Relaxed structures: GeSi11

One point defect at a time was put into GeSi11: Si vacancy (site 3 of 11); Si vacancy (site 9 of 11); Si interstitial. The perfect cell has 36 atoms. Its lattice was held, and the atoms relaxed.

A neutral Si vacancy (site 3 of 11) in GeSi11 (Cm), 36-atom cell, spin-polarized, relaxed in PBEsol (GPAW):
35
Lattice="2.5403 0 -8.8442 -7.1691 -5.7716 0.0031 -7.1691 5.7716 0.0031" pbc="T T T"
Si -0.397 -1.915 -8.574
Si -0.397 1.915 -8.574
Si -7.614 0 -8.546
Si -3.756 -3.845 -8.019
Si -3.75 0 -8.045
Si -3.756 3.845 -8.019
Si -3.956 -1.911 -6.689
Si -11.175 0 -6.662
Si -3.956 1.911 -6.689
Si -7.249 -3.866 -6.182
Si -7.283 0 -6.211
Si -7.249 3.866 -6.182
Si -6.06 -1.919 -5.586
Si -6.06 1.919 -5.586
Si 1.13 0 -5.422
Si -2.21 -1.939 -5.123
Si -9.387 0 -5.136
Si -2.21 1.939 -5.123
Ge -9.682 -1.901 -3.709
Ge -2.294 0 -3.715
Ge -9.682 1.901 -3.709
Si -5.749 -1.955 -3.248
Si -5.749 1.955 -3.248
Si -4.724 -4.025 -2.669
Si -4.724 4.025 -2.669
Si -4.486 0 -2.626
Si -0.366 0 -2.214
Si -7.851 -1.912 -2.132
Si -7.851 1.912 -2.132
Si -7.98 -3.879 -0.825
Si -8.037 0 -0.775
Si -7.98 3.879 -0.825
Si -11.389 -1.909 -0.338
Si -4.182 0 -0.299
Si -11.389 1.909 -0.338

A neutral Si vacancy (site 9 of 11) in GeSi11 (Cm), 36-atom cell, spin-polarized, relaxed in PBEsol (GPAW):
35
Lattice="2.5403 0 -8.8442 -7.1691 -5.7716 0.0031 -7.1691 5.7716 0.0031" pbc="T T T"
Si -0.434 -1.969 -8.544
Si -0.434 1.969 -8.544
Si -3.705 -3.861 -8.062
Si -3.705 3.861 -8.062
Si -3.813 0 -8.035
Si -3.95 -1.941 -6.696
Si -11.127 0 -6.696
Si -3.95 1.941 -6.696
Si -7.274 0 -6.438
Si -7.266 -3.846 -6.211
Si -7.266 3.846 -6.211
Si -6.077 -1.895 -5.621
Si 1.119 0 -5.592
Si -6.077 1.895 -5.621
Si -9.318 0 -5.196
Si -2.203 -1.921 -5.134
Si -2.203 1.921 -5.134
Ge -9.582 -1.911 -3.759
Ge -9.582 1.911 -3.759
Ge -2.43 0 -3.738
Si -5.777 -1.91 -3.227
Si -12.915 0 -3.245
Si -5.777 1.91 -3.227
Si -4.533 -3.869 -2.586
Si -4.562 0 -2.613
Si -4.533 3.869 -2.586
Si -7.867 -1.89 -2.075
Si -0.659 0 -2.13
Si -7.867 1.89 -2.075
Si -8.022 -3.854 -0.779
Si -8.022 3.854 -0.779
Si -8.19 0 -0.68
Si -11.265 -1.777 -0.251
Si -4.232 0 -0.289
Si -11.265 1.777 -0.251

A neutral Si interstitial in GeSi11 (Cm), 36-atom cell, relaxed in PBEsol (GPAW):
37
Lattice="2.5403 0 -8.8442 -7.1691 -5.7716 0.0031 -7.1691 5.7716 0.0031" pbc="T T T"
Si -7.575 0 -8.623
Si -0.451 -1.912 -8.535
Si -0.451 1.912 -8.535
Si -3.748 -3.855 -8.039
Si -3.784 0 -8.035
Si -3.748 3.855 -8.039
Si -3.976 -1.93 -6.708
Si -11.169 0 -6.722
Si -3.976 1.93 -6.708
Si -7.256 0 -6.263
Si -7.287 -3.857 -6.209
Si -7.287 3.857 -6.209
Si -6.072 -1.94 -5.586
Si 1.097 0 -5.596
Si -6.072 1.94 -5.586
Si -2.227 -1.9 -5.154
Si -9.373 0 -5.185
Si -2.227 1.9 -5.154
Ge -9.555 -1.939 -3.756
Ge -9.555 1.939 -3.756
Ge -2.446 0 -3.731
Si -7.343 0 -3.603
Si -12.923 0 -3.259
Si -5.711 -1.978 -3.237
Si -5.711 1.978 -3.237
Si -4.503 -3.907 -2.607
Si -4.579 0 -2.595
Si -4.503 3.907 -2.607
Si -7.797 -2.01 -2.089
Si -0.659 0 -2.141
Si -7.797 2.01 -2.089
Si -7.992 0 -0.847
Si -8.044 -3.926 -0.735
Si -8.044 3.926 -0.735
Si -11.354 -1.923 -0.29
Si -4.223 0 -0.276
Si -11.354 1.923 -0.29
